Crystal record: CoNiZnSn (P4mm)

This crystal was built from FeNiZnSn (P4mm; itself made from NiAl by substitution) by replacing Fe by Co.

PBE: plane-wave DFT (Quantum ESPRESSO), gave the structure
rSCAN: meta-GGA DFT (VASP), at the PBE geometry

Computing times, on virtual CPUs of a shared server
Method | k-points | One run
PBE (Quantum ESPRESSO) | 11×11×6 | 2.1 min on 8 CPUs
rSCAN (VASP) | 11×11×6 | not given
One run is the wall time to compute the 4-atom cell from scratch, at fixed geometry with those k-points, plus any analysis of its bands, orbitals and charges, which differs between methods.

The density of states is a broadened average over interpolated bands, and can be 20% or more from the value at the Fermi level itself. The Fermi velocity is from interpolated bands, which at times puts it 10 to 20% too low. Bulk CoNiZnSn was computed with parallel spins. At its relaxed geometry under PBE, one antiparallel start ends about 50 meV per magnetic atom higher, and no other order was tried.

data_CoNiZnSn
_symmetry_space_group_name_H-M 'P4mm'
_symmetry_Int_Tables_number 99
_cell_length_a 3.106
_cell_length_b 3.106
_cell_length_c 5.752
_cell_angle_alpha 90
_cell_angle_beta 90
_cell_angle_gamma 90
loop_
_atom_site_label
_atom_site_fract_x
_atom_site_fract_y
_atom_site_fract_z
Co1 0 0 0.991
Ni1 0 0 0.5131
Zn1 0.5 0.5 0.7496
Sn1 0.5 0.5 0.2462

Property | PBE | rSCAN
Formation energy (eV/atom) | 0.005 | n/a
Spin moment per atom (μB) | 0.19 | 0.25
Volume per atom (Å³) | 13.88 | n/a
Density of states at E_F (states/eV per atom) | 0.54 | 0.46
Mean Fermi velocity (10⁵ m/s) | 4.4 | 5.3

It has no band gap in PBE, and the states at the Fermi level are mainly Co d and Ni d. LDA in the program VASP has no result, as it relaxes the parent to another structure. The machine-learned potential SevenNet-l3i5 has no result, as it relaxes the parent to another structure.